Tetragonal BaMoRuAs2 from first principles

BaMoRuAs2 was derived from BaTaRuAs2 (I-4m2) by replacing Ta by Mo.

Structure relaxed by r2SCAN in our DFT code. Relaxed separately: PBEsol (our DFT code).

Computing times, on virtual CPUs of a shared AMD EPYC server
Method | k-points | One run
r2SCAN (our DFT code) | 10×10×10 | 97 s on 1 CPU
PBEsol (our DFT code) | 10×10×10 | 58 s on 1 CPU
SCAN (VASP) | 10×10×10 | not given
mBEEF (VASP) | 10×10×10 | not given
HSE06 (our DFT code) | 8×8×8 | 69 s on 6 CPUs
PBEsol+DMFT (w2dynamics) | 10×10×10 | not given
One run is the wall time to compute the 5-atom cell from scratch, at fixed geometry with those k-points, plus any analysis of its bands, orbitals and charges, which differs between methods. DMFT's k-points and times are for primitive cells, which can have fewer atoms, and one run covers its bands and all the iterations of its loop.

The plasma energy is the unscreened one, from the bands' slopes on the Fermi surface, which was sampled on a fine grid of its own, and not on the k-mesh. It is not the plasmon's energy, which is shifted by transitions between bands. Among metals that have been measured, Drude fits to optical data mostly come within 10% of such values for simple and noble metals. They are up to about 40% lower for transition metals and their compounds, and lower still for strongly correlated ones. The mean over directions is a root mean square, and can be far from the value in any one direction: here the values in the basal plane and along c differ by a factor of up to 3.6. The resistivity is only the part that phonons cause in a perfect, ordered crystal, by the Boltzmann equation with harmonic phonons and no thermal expansion. In tests, half of 74 compounds measured 1.1 to 2 times r2SCAN's value, or 1.2 to 2.1 times PBEsol's, in part from their defects. A quarter measured more, carbides often several times as much, and a few about a third less than was computed. With a mean free path under about 3 nm a real metal's resistivity begins to saturate. That is left out, and may be why PBEsol puts titanium's and vanadium's about 25% high. Vanadium's is 60% high in r2SCAN, which makes its coupling too strong. The mean over directions is the inverse of the mean conductivity, and is near a polycrystal's value.

The crystal is tetragonal (I-4m2). Its primitive cell in POSCAR format:
BaMoRuAs2
1.0
-4.0533 0 0
0 4.0533 0
2.0267 -2.0267 -6.7164
As Ru Ba Mo
2 1 1 1
Direct
0.6417 0.6417 0.2834
0.3583 0.3583 0.7166
0.75 0.25 0.5
0 0 0
0.25 0.75 0.5

Method | Formation energy (eV/atom) | Volume per atom (Å³) | Resistivity from phonons at 300 K (mean over directions), in μΩ cm | Drude plasma energy (mean over directions), in eV
r2SCAN | −0.630 | 22.07 | n/a | 2.79
PBEsol | −0.526 | 21.26 | 109.4 | 2.92

It has no band gap in r2SCAN, and the states at the Fermi level are mainly Mo d and Ru d. It has none in HSE06 either. Dynamical mean-field theory (PBEsol+DMFT in w2dynamics; U = 3.2 eV and J = 0.53 eV on Mo d; U = 4.7 eV and J = 0.62 eV on Ru d; a static U of 2 eV on As p) describes the paramagnet at 600 K. Such results depend on U and J, and some true Mott insulators stay metals. The paramagnet is a Fermi liquid. It has a mass enhancement of 1.3 and no large unscreened d moment.

At 0 K, r2SCAN finds no imaginary vibration in a supercell of 320 atoms, though the machine-learned potential SevenNet-0 finds a vibration that is very soft or unstable.